Relaxed structures: Cr2GaC

A uniaxial stress strained Cr2GaC along [0001]. Positive strain is tensile. The atoms and the rest of the lattice relaxed, so that the only stress is the imposed one.

Cr2GaC (P63/mmc), relaxed in TM (VASP):
{"group": "P6_3/mmc", "cell": {"a": 2.831, "c": 12.432}, "sites": [["C", "2a", 0, 0, 0], ["Cr", "4f", "1/3", "2/3", 0.5856], ["Ga", "2c", "1/3", "2/3", 0.25]]}

Cr2GaC (P63/mmc), +1% uniaxial strain along [0001], relaxed in r2SCAN (VASP):
{"group": "P6_3/mmc", "cell": {"a": 2.846, "c": 12.525}, "sites": [["C", "2a", 0, 0, 0], ["Cr", "4f", "1/3", "2/3", 0.5853], ["Ga", "2c", "1/3", "2/3", 0.25]]}

Cr2GaC (P63/mmc), +1% uniaxial strain along [0001], relaxed in PBEsol (VASP):
{"group": "P6_3/mmc", "cell": {"a": 2.824, "c": 12.5}, "sites": [["C", "2a", 0, 0, 0], ["Cr", "4f", "1/3", "2/3", 0.585], ["Ga", "2c", "1/3", "2/3", 0.25]]}

Cr2GaC (P63/mmc), +1% uniaxial strain along [0001], relaxed in TM (VASP):
{"group": "P6_3/mmc", "cell": {"a": 2.824, "c": 12.557}, "sites": [["C", "2a", 0, 0, 0], ["Cr", "4f", "1/3", "2/3", 0.5855], ["Ga", "2c", "1/3", "2/3", 0.25]]}

Cr2GaC (P63/mmc), +2% uniaxial strain along [0001], relaxed in r2SCAN (VASP):
{"group": "P6_3/mmc", "cell": {"a": 2.838, "c": 12.649}, "sites": [["C", "2a", 0, 0, 0], ["Cr", "4f", "1/3", "2/3", 0.5851], ["Ga", "2c", "1/3", "2/3", 0.25]]}

Cr2GaC (P63/mmc), +2% uniaxial strain along [0001], relaxed in PBEsol (VASP):
{"group": "P6_3/mmc", "cell": {"a": 2.815, "c": 12.624}, "sites": [["C", "2a", 0, 0, 0], ["Cr", "4f", "1/3", "2/3", 0.5848], ["Ga", "2c", "1/3", "2/3", 0.25]]}

Cr2GaC (P63/mmc), +2% uniaxial strain along [0001], relaxed in TM (VASP):
{"group": "P6_3/mmc", "cell": {"a": 2.816, "c": 12.681}, "sites": [["C", "2a", 0, 0, 0], ["Cr", "4f", "1/3", "2/3", 0.5853], ["Ga", "2c", "1/3", "2/3", 0.25]]}

Cr2GaC (P63/mmc), +3% uniaxial strain along [0001], relaxed in r2SCAN (VASP):
{"group": "P6_3/mmc", "cell": {"a": 2.831, "c": 12.773}, "sites": [["C", "2a", 0, 0, 0], ["Cr", "4f", "1/3", "2/3", 0.5849], ["Ga", "2c", "1/3", "2/3", 0.25]]}

Cr2GaC (P63/mmc), +3% uniaxial strain along [0001], relaxed in PBEsol (VASP):
{"group": "P6_3/mmc", "cell": {"a": 2.808, "c": 12.748}, "sites": [["C", "2a", 0, 0, 0], ["Cr", "4f", "1/3", "2/3", 0.5847], ["Ga", "2c", "1/3", "2/3", 0.25]]}

Cr2GaC (P63/mmc), +3% uniaxial strain along [0001], relaxed in TM (VASP):
{"group": "P6_3/mmc", "cell": {"a": 2.808, "c": 12.805}, "sites": [["C", "2a", 0, 0, 0], ["Cr", "4f", "1/3", "2/3", 0.5852], ["Ga", "2c", "1/3", "2/3", 0.25]]}

Cr2GaC (P63/mmc), +3% uniaxial strain along [0001], other dimensions held, relaxed in r2SCAN (VASP):
{"group": "P6_3/mmc", "cell": {"a": 2.854, "c": 12.773}, "sites": [["C", "2a", 0, 0, 0], ["Cr", "4f", "1/3", "2/3", 0.5842], ["Ga", "2c", "1/3", "2/3", 0.25]]}

Cr2GaC (P63/mmc), +3% uniaxial strain along [0001], other dimensions held, relaxed in PBEsol (VASP):
{"group": "P6_3/mmc", "cell": {"a": 2.832, "c": 12.748}, "sites": [["C", "2a", 0, 0, 0], ["Cr", "4f", "1/3", "2/3", 0.5839], ["Ga", "2c", "1/3", "2/3", 0.25]]}

Cr2GaC (P63/mmc), +3% uniaxial strain along [0001], other dimensions held, relaxed in TM (VASP):
{"group": "P6_3/mmc", "cell": {"a": 2.831, "c": 12.805}, "sites": [["C", "2a", 0, 0, 0], ["Cr", "4f", "1/3", "2/3", 0.5845], ["Ga", "2c", "1/3", "2/3", 0.25]]}
